Relaxed structures from a DFT study of Ge (Fd-3m) with P on 3.12% of the Ge sites (1.4×10²¹ cm⁻³); periodic array of neutral dopants, at the undoped r2SCAN lattice

They can include metastable forms, forms that only their symmetry keeps from distorting, and reference structures, such as a clean host or a free molecule. Many lattices were held, and may come from another functional.

A doped cell (Ge31P), relaxed in r2SCAN on the undoped crystal's lattice:
{"group": "I-43m", "cell": {"a": 11.353}, "sites": [["Ge", "6b", 0, 0, 0.5], ["Ge", "8c", 0.1235, 0.1235, 0.8765], ["Ge", "24g", 0.0016, 0.2494, 0.2494], ["Ge", "24g", 0.1246, 0.3743, 0.6257], ["P", "2a", 0, 0, 0]]}
